Magnetic moments of Tl3VF7 (Cm)

The starting structure is that of Na3ZrF7 (Cm), with Zr replaced by V, and Na replaced by Tl.

Method
VASP relaxed the atoms and the lattice in PBE+U, with PBE PAW potentials (F, V_pv, Tl_d), a 520 eV cutoff, Gaussian smearing of 0.05 eV, U = 3.25 eV on V d and 4×4×4 k-points along the computed cell's own vectors. r2SCAN was run once at that geometry, with no U, from the same starting spins. The spins are collinear and spin–orbit coupling is left out, so no moment has an orbital part. An atom's moment is the part within a sphere round it, so the atoms' moments needn't add up to the cell's. In a test, such moments on V to Ni lay typically 0.2 to 0.4 μB from measured ordered moments. In a test, a search of spin orders like the one below ended with antiparallel spins for three in four known antiferromagnets, and with parallel ones for seven in eight ferromagnets.

Computing times, on virtual CPUs of a shared Intel Xeon server
Method | k-points | Work | Runs | Total CPU time
PBE+U (VASP) | 4×4×4 | 1 cell of 11 atoms, relaxed | 29 | 28 h
r2SCAN (VASP) | 4×4×4 | 1 cell of 11 atoms, fixed geometry | 1 | 1.7 h
A total includes any relaxation, mostly from another method's geometry, and further runs for band edges, spin states, other properties or references, whose cells and meshes can differ.

The atoms moved far, or the cell changed much in shape, as it relaxed. So its bonds may not be those of the starting structure. The PBE+U formation energy is against the pure elements, each relaxed by the same method but with no U on V. It includes the fitted corrections of Wang et al. (2021) that the Materials Project uses: −0.462 eV for each F and −1.700 eV for each V. In a test on known compounds, such values lay typically 0.05 eV per atom from measured enthalpies, and over 0.18 in one case of ten. It doesn't show whether the crystal is stable against other compounds.

Results
Net spin moment of the 11-atom cell: PBE+U gives 1.00 μB, r2SCAN gives 1.00 μB
Formation energy: PBE+U gives −2.565 eV/atom
Volume: PBE+U gives 20.53 Å³ per atom

In PBE+U the state given has parallel spins, and a gap at the computed k-points. Its spins started with sizes of 3 μB on V. The crystal was first relaxed from a start with parallel spins, and two other patterns of signs were then tried at that geometry. The first state is the one given. The nearest other had antiparallel spins that cancel, and lay within 1 meV per atom of V of it, above or below. So small a difference leaves the true order open. The relaxation kept the symmetry of the atoms and their starting spins. Any distortions of under 0.02 Å were then averaged out.

Structure
The crystal is monoclinic, Cm (No. 8), with a = 8.814 Å, b = 8.420 Å, c = 7.087 Å, β = 120.8°. These and the sites are of the conventional cell, and the computed one has 11 atoms.

Element | Site | Position | Spin moment in PBE+U (μB) | Spin moment in r2SCAN (μB)
F | 2a | 0.8460, 0, 0.1359 | 0.00 | 0.01
F | 4b | 0.1272, 0.1597, 0.2010 | −0.01 | −0.01
F | 4b | 0.3470, 0.3367, 0.8095 | −0.01 | −0.01
F | 2a | 0.5277, 0, 0.3279 | 0.00 | 0.00
F | 2a | 0.1253, 0, 0.8648 | 0.01 | 0.01
V | 2a | 0.9859, 0, 0.9976 | 0.99 | 0.97
Tl | 4b | 0.4828, 0.2560, 0.4705 | 0.00 | 0.00
Tl | 2a | 0.4763, 0, 0.9617 | 0.00 | 0.00